Relaxed structures: V2SiMoC4

Biaxial strain was applied to V2SiMoC4 in the (0001) plane. Positive strain is tensile. Indices refer to the conventional cell of the ordered crystal (P3m1). The atoms and the rest of the lattice relaxed, so that the only stress is the imposed one.

V2SiMoC4 (P3m1), relaxed in LDA (VASP):
{"group": "P3m1", "cell": {"a": 3.123, "c": 10.577}, "sites": [["C", "1a", 0, 0, 0.0108], ["C", "1a", 0, 0, 0.4917], ["C", "1b", "1/3", "2/3", 0.2445], ["C", "1c", "2/3", "1/3", 0.7597], ["Mo", "1a", 0, 0, 0.6818], ["Si", "1a", 0, 0, 0.1923], ["V", "1b", "1/3", "2/3", 0.4337], ["V", "1c", "2/3", "1/3", 0.9375]]}

V2SiMoC4 (P3m1), relaxed in SCAN (VASP):
{"group": "P3m1", "cell": {"a": 3.136, "c": 10.728}, "sites": [["C", "1a", 0, 0, 0.0133], ["C", "1a", 0, 0, 0.4886], ["C", "1b", "1/3", "2/3", 0.2439], ["C", "1c", "2/3", "1/3", 0.763], ["Mo", "1a", 0, 0, 0.6788], ["Si", "1a", 0, 0, 0.1922], ["V", "1b", "1/3", "2/3", 0.433], ["V", "1c", "2/3", "1/3", 0.9391]]}

V2SiMoC4 (P3m1), relaxed in SCAN+rVV10 (VASP):
{"group": "P3m1", "cell": {"a": 3.133, "c": 10.717}, "sites": [["C", "1a", 0, 0, 0.0137], ["C", "1a", 0, 0, 0.4883], ["C", "1b", "1/3", "2/3", 0.2439], ["C", "1c", "2/3", "1/3", 0.7631], ["Mo", "1a", 0, 0, 0.6786], ["Si", "1a", 0, 0, 0.1924], ["V", "1b", "1/3", "2/3", 0.4326], ["V", "1c", "2/3", "1/3", 0.9393]]}

V2SiMoC4 (P3m1), relaxed in BLYP (SIESTA):
{"group": "P3m1", "cell": {"a": 3.215, "c": 10.902}, "sites": [["C", "1a", 0, 0, 0.0101], ["C", "1a", 0, 0, 0.4917], ["C", "1b", "1/3", "2/3", 0.2445], ["C", "1c", "2/3", "1/3", 0.7603], ["Mo", "1a", 0, 0, 0.6823], ["Si", "1a", 0, 0, 0.1911], ["V", "1b", "1/3", "2/3", 0.4345], ["V", "1c", "2/3", "1/3", 0.9374]]}

V2SiMoC4 (P3m1), -0.5% biaxial strain in the (0001) plane, relaxed in r2SCAN (our DFT code):
{"group": "P3m1", "cell": {"a": 3.13, "c": 10.758}, "sites": [["C", "1a", 0, 0, 0.0132], ["C", "1a", 0, 0, 0.4896], ["C", "1b", "1/3", "2/3", 0.2439], ["C", "1c", "2/3", "1/3", 0.763], ["Mo", "1a", 0, 0, 0.6795], ["Si", "1a", 0, 0, 0.1917], ["V", "1b", "1/3", "2/3", 0.4326], ["V", "1c", "2/3", "1/3", 0.9385]]}

V2SiMoC4 (P3m1), -0.5% biaxial strain in the (0001) plane, relaxed in PBEsol (our DFT code):
{"group": "P3m1", "cell": {"a": 3.118, "c": 10.7}, "sites": [["C", "1a", 0, 0, 0.0124], ["C", "1a", 0, 0, 0.4906], ["C", "1b", "1/3", "2/3", 0.2447], ["C", "1c", "2/3", "1/3", 0.7617], ["Mo", "1a", 0, 0, 0.68], ["Si", "1a", 0, 0, 0.1921], ["V", "1b", "1/3", "2/3", 0.4327], ["V", "1c", "2/3", "1/3", 0.9378]]}

V2SiMoC4 (P3m1), -0.5% biaxial strain in the (0001) plane, relaxed in SCAN+rVV10 (VASP):
{"group": "P3m1", "cell": {"a": 3.118, "c": 10.762}, "sites": [["C", "1a", 0, 0, 0.0143], ["C", "1a", 0, 0, 0.4885], ["C", "1b", "1/3", "2/3", 0.2441], ["C", "1c", "2/3", "1/3", 0.7637], ["Mo", "1a", 0, 0, 0.678], ["Si", "1a", 0, 0, 0.1923], ["V", "1b", "1/3", "2/3", 0.4323], ["V", "1c", "2/3", "1/3", 0.9389]]}

V2SiMoC4 (P3m1), -0.5% biaxial strain in the (0001) plane, relaxed in HSE06 (our DFT code):
{"group": "P3m1", "cell": {"a": 3.098, "c": 10.772}, "sites": [["C", "1a", 0, 0, 0.0143], ["C", "1a", 0, 0, 0.487], ["C", "1b", "1/3", "2/3", 0.245], ["C", "1c", "2/3", "1/3", 0.7659], ["Mo", "1a", 0, 0, 0.6772], ["Si", "1a", 0, 0, 0.1923], ["V", "1b", "1/3", "2/3", 0.4318], ["V", "1c", "2/3", "1/3", 0.9385]]}

V2SiMoC4 (P3m1), -1% biaxial strain in the (0001) plane, relaxed in r2SCAN (our DFT code):
{"group": "P3m1", "cell": {"a": 3.114, "c": 10.806}, "sites": [["C", "1a", 0, 0, 0.014], ["C", "1a", 0, 0, 0.4894], ["C", "1b", "1/3", "2/3", 0.2439], ["C", "1c", "2/3", "1/3", 0.764], ["Mo", "1a", 0, 0, 0.6788], ["Si", "1a", 0, 0, 0.1915], ["V", "1b", "1/3", "2/3", 0.4318], ["V", "1c", "2/3", "1/3", 0.9386]]}

V2SiMoC4 (P3m1), -1% biaxial strain in the (0001) plane, relaxed in PBEsol (our DFT code):
{"group": "P3m1", "cell": {"a": 3.103, "c": 10.754}, "sites": [["C", "1a", 0, 0, 0.0134], ["C", "1a", 0, 0, 0.4904], ["C", "1b", "1/3", "2/3", 0.2448], ["C", "1c", "2/3", "1/3", 0.7627], ["Mo", "1a", 0, 0, 0.6791], ["Si", "1a", 0, 0, 0.1919], ["V", "1b", "1/3", "2/3", 0.4318], ["V", "1c", "2/3", "1/3", 0.9379]]}

V2SiMoC4 (P3m1), -1% biaxial strain in the (0001) plane, relaxed in SCAN+rVV10 (VASP):
{"group": "P3m1", "cell": {"a": 3.102, "c": 10.817}, "sites": [["C", "1a", 0, 0, 0.0147], ["C", "1a", 0, 0, 0.489], ["C", "1b", "1/3", "2/3", 0.2443], ["C", "1c", "2/3", "1/3", 0.7641], ["Mo", "1a", 0, 0, 0.6776], ["Si", "1a", 0, 0, 0.1921], ["V", "1b", "1/3", "2/3", 0.4321], ["V", "1c", "2/3", "1/3", 0.9381]]}

V2SiMoC4 (P3m1), -1% biaxial strain in the (0001) plane, relaxed in HSE06 (our DFT code):
{"group": "P3m1", "cell": {"a": 3.082, "c": 10.825}, "sites": [["C", "1a", 0, 0, 0.015], ["C", "1a", 0, 0, 0.4868], ["C", "1b", "1/3", "2/3", 0.2449], ["C", "1c", "2/3", "1/3", 0.7672], ["Mo", "1a", 0, 0, 0.6769], ["Si", "1a", 0, 0, 0.1919], ["V", "1b", "1/3", "2/3", 0.4307], ["V", "1c", "2/3", "1/3", 0.9387]]}

V2SiMoC4 (P3m1), -1.5% biaxial strain in the (0001) plane, relaxed in r2SCAN (our DFT code):
{"group": "P3m1", "cell": {"a": 3.098, "c": 10.855}, "sites": [["C", "1a", 0, 0, 0.0148], ["C", "1a", 0, 0, 0.4893], ["C", "1b", "1/3", "2/3", 0.2438], ["C", "1c", "2/3", "1/3", 0.765], ["Mo", "1a", 0, 0, 0.6782], ["Si", "1a", 0, 0, 0.1913], ["V", "1b", "1/3", "2/3", 0.4308], ["V", "1c", "2/3", "1/3", 0.9387]]}

V2SiMoC4 (P3m1), -1.5% biaxial strain in the (0001) plane, relaxed in PBEsol (our DFT code):
{"group": "P3m1", "cell": {"a": 3.087, "c": 10.807}, "sites": [["C", "1a", 0, 0, 0.0143], ["C", "1a", 0, 0, 0.4902], ["C", "1b", "1/3", "2/3", 0.2448], ["C", "1c", "2/3", "1/3", 0.7638], ["Mo", "1a", 0, 0, 0.6784], ["Si", "1a", 0, 0, 0.1917], ["V", "1b", "1/3", "2/3", 0.4308], ["V", "1c", "2/3", "1/3", 0.938]]}

V2SiMoC4 (P3m1), -1.5% biaxial strain in the (0001) plane, relaxed in LDA (VASP):
{"group": "P3m1", "cell": {"a": 3.076, "c": 10.745}, "sites": [["C", "1a", 0, 0, 0.014], ["C", "1a", 0, 0, 0.4907], ["C", "1b", "1/3", "2/3", 0.2447], ["C", "1c", "2/3", "1/3", 0.7631], ["Mo", "1a", 0, 0, 0.6787], ["Si", "1a", 0, 0, 0.1919], ["V", "1b", "1/3", "2/3", 0.4309], ["V", "1c", "2/3", "1/3", 0.9379]]}

V2SiMoC4 (P3m1), -1.5% biaxial strain in the (0001) plane, relaxed in SCAN (VASP):
{"group": "P3m1", "cell": {"a": 3.089, "c": 10.864}, "sites": [["C", "1a", 0, 0, 0.0152], ["C", "1a", 0, 0, 0.4886], ["C", "1b", "1/3", "2/3", 0.2438], ["C", "1c", "2/3", "1/3", 0.7655], ["Mo", "1a", 0, 0, 0.6771], ["Si", "1a", 0, 0, 0.1915], ["V", "1b", "1/3", "2/3", 0.4312], ["V", "1c", "2/3", "1/3", 0.9391]]}

V2SiMoC4 (P3m1), -1.5% biaxial strain in the (0001) plane, relaxed in SCAN+rVV10 (VASP):
{"group": "P3m1", "cell": {"a": 3.086, "c": 10.855}, "sites": [["C", "1a", 0, 0, 0.0152], ["C", "1a", 0, 0, 0.4887], ["C", "1b", "1/3", "2/3", 0.2439], ["C", "1c", "2/3", "1/3", 0.7654], ["Mo", "1a", 0, 0, 0.677], ["Si", "1a", 0, 0, 0.1916], ["V", "1b", "1/3", "2/3", 0.4312], ["V", "1c", "2/3", "1/3", 0.939]]}

V2SiMoC4 (P3m1), -1.5% biaxial strain in the (0001) plane, relaxed in HSE06 (our DFT code):
{"group": "P3m1", "cell": {"a": 3.067, "c": 10.879}, "sites": [["C", "1a", 0, 0, 0.0157], ["C", "1a", 0, 0, 0.4865], ["C", "1b", "1/3", "2/3", 0.2447], ["C", "1c", "2/3", "1/3", 0.7685], ["Mo", "1a", 0, 0, 0.6768], ["Si", "1a", 0, 0, 0.1915], ["V", "1b", "1/3", "2/3", 0.4295], ["V", "1c", "2/3", "1/3", 0.9389]]}

V2SiMoC4 (P3m1), -1.5% biaxial strain in the (0001) plane, relaxed in BLYP (SIESTA):
{"group": "P3m1", "cell": {"a": 3.167, "c": 11.051}, "sites": [["C", "1a", 0, 0, 0.0131], ["C", "1a", 0, 0, 0.4903], ["C", "1b", "1/3", "2/3", 0.2444], ["C", "1c", "2/3", "1/3", 0.7637], ["Mo", "1a", 0, 0, 0.6795], ["Si", "1a", 0, 0, 0.191], ["V", "1b", "1/3", "2/3", 0.4321], ["V", "1c", "2/3", "1/3", 0.9379]]}

V2SiMoC4 (P3m1), -1.5% biaxial strain in the (0001) plane, other dimensions held, relaxed in r2SCAN (our DFT code):
{"group": "P3m1", "cell": {"a": 3.098, "c": 10.708}, "sites": [["C", "1a", 0, 0, 0.0143], ["C", "1a", 0, 0, 0.4888], ["C", "1b", "1/3", "2/3", 0.2439], ["C", "1c", "2/3", "1/3", 0.7642], ["Mo", "1a", 0, 0, 0.6786], ["Si", "1a", 0, 0, 0.1918], ["V", "1b", "1/3", "2/3", 0.4316], ["V", "1c", "2/3", "1/3", 0.939]]}

V2SiMoC4 (P3m1), -1.5% biaxial strain in the (0001) plane, other dimensions held, relaxed in PBEsol (our DFT code):
{"group": "P3m1", "cell": {"a": 3.087, "c": 10.644}, "sites": [["C", "1a", 0, 0, 0.0136], ["C", "1a", 0, 0, 0.4897], ["C", "1b", "1/3", "2/3", 0.2447], ["C", "1c", "2/3", "1/3", 0.7629], ["Mo", "1a", 0, 0, 0.679], ["Si", "1a", 0, 0, 0.1923], ["V", "1b", "1/3", "2/3", 0.4317], ["V", "1c", "2/3", "1/3", 0.9383]]}

V2SiMoC4 (P3m1), -1.5% biaxial strain in the (0001) plane, other dimensions held, relaxed in SCAN+rVV10 (VASP):
{"group": "P3m1", "cell": {"a": 3.086, "c": 10.717}, "sites": [["C", "1a", 0, 0, 0.0151], ["C", "1a", 0, 0, 0.488], ["C", "1b", "1/3", "2/3", 0.2441], ["C", "1c", "2/3", "1/3", 0.7644], ["Mo", "1a", 0, 0, 0.6772], ["Si", "1a", 0, 0, 0.1924], ["V", "1b", "1/3", "2/3", 0.4318], ["V", "1c", "2/3", "1/3", 0.9389]]}

V2SiMoC4 (P3m1), -1.5% biaxial strain in the (0001) plane, other dimensions held, relaxed in HSE06 (our DFT code):
{"group": "P3m1", "cell": {"a": 3.067, "c": 10.724}, "sites": [["C", "1a", 0, 0, 0.0152], ["C", "1a", 0, 0, 0.4865], ["C", "1b", "1/3", "2/3", 0.2449], ["C", "1c", "2/3", "1/3", 0.767], ["Mo", "1a", 0, 0, 0.6766], ["Si", "1a", 0, 0, 0.1922], ["V", "1b", "1/3", "2/3", 0.4306], ["V", "1c", "2/3", "1/3", 0.9389]]}
